Monoclinic La4PbGeI4 from first principles

This crystal was modelled from La2PbI2 (R-3m) by replacing 50% of the Pb by Ge in an ordered pattern.

How was it computed?
HSE06+D3: hybrid DFT (VASP), gave the structure
r2SCAN+D3(BJ): meta-GGA DFT (VASP), relaxed for itself

Computing times, on virtual CPUs of a shared Intel Xeon server
Method | k-points | One run
HSE06+D3 (VASP) | 3×2×3 | 6.8 min on 16 CPUs
r2SCAN+D3(BJ) (VASP) | 6×3×6 | 3.9 min on 12 CPUs
r2SCAN+rVV10 (VASP) | 6×3×6 | 19 min on 6 CPUs
v2-sregTM (VASP) | 6×3×6 | 5.1 min on 6 CPUs
PBE0 (VASP) | 3×2×3 | 4.6 min on 16 CPUs
One run is the wall time to compute the 10-atom cell from scratch, at fixed geometry with those k-points, plus any analysis of its bands, orbitals and charges, which differs between methods. Semilocal runs correct the energies, forces and stresses of HSE06+D3 (VASP) for a coarse k-mesh, and a single run's time leaves them out.

Spin-orbit coupling is left out of the properties listed below, though the crystal holds I and Pb. The formation energy's elemental references include the I2 molecule. HSE06+D3 (VASP): In tests on layered crystals, this functional mostly had a layer's own lattice within 1%, but put the layers 2 to 3% too far apart. The HSE06+D3 k-mesh is coarse, which can put its gap about 0.1 eV off.

Where are the atoms?
The crystal is monoclinic (C2/m). Its primitive cell in extended XYZ format, in Å:
10
Lattice="2.2817 -3.9519 0 6.8414 3.9499 0.0169 0.02 -2.6231 10.9831" pbc="T T T"
I 2.296 -3.944 7.21
I 4.597 0.019 7.317
I 6.847 1.319 3.79
I 4.546 -2.644 3.683
La 6.9 -1.285 1.777
La 2.215 -1.356 1.702
La 2.243 -1.34 9.223
La 6.928 -1.269 9.298
Ge 0 0 0
Pb 4.562 -0.001 0.008

What does the calculation predict?
Band gap (eV): HSE06+D3 gives 0.42, r2SCAN+D3(BJ) gives 0.31
Formation energy (eV/atom): r2SCAN+D3(BJ) gives −1.594
Volume per atom (Å³): HSE06+D3 gives 39.60, r2SCAN+D3(BJ) gives 39.09

In HSE06+D3 the gap is indirect; the valence edge is mainly Pb p and La d. PBE0 typically makes a semiconductor's gap 0.5 eV too wide. The hybrid PBE0 in the program VASP disagrees on the band gap, giving 1.12 eV. Local-orbital vdW-DF-C09 in the program SIESTA disagrees on the band gap, giving 0.00 eV.

What is known of its stability?
At 0 K, rev-vdW-DF2 in the program VASP finds no imaginary vibration at the zone centre. Its HSE06+D3 energy of mixing from La2PbI2 and La2GeI2 in the R-3m structure is +7 meV/atom.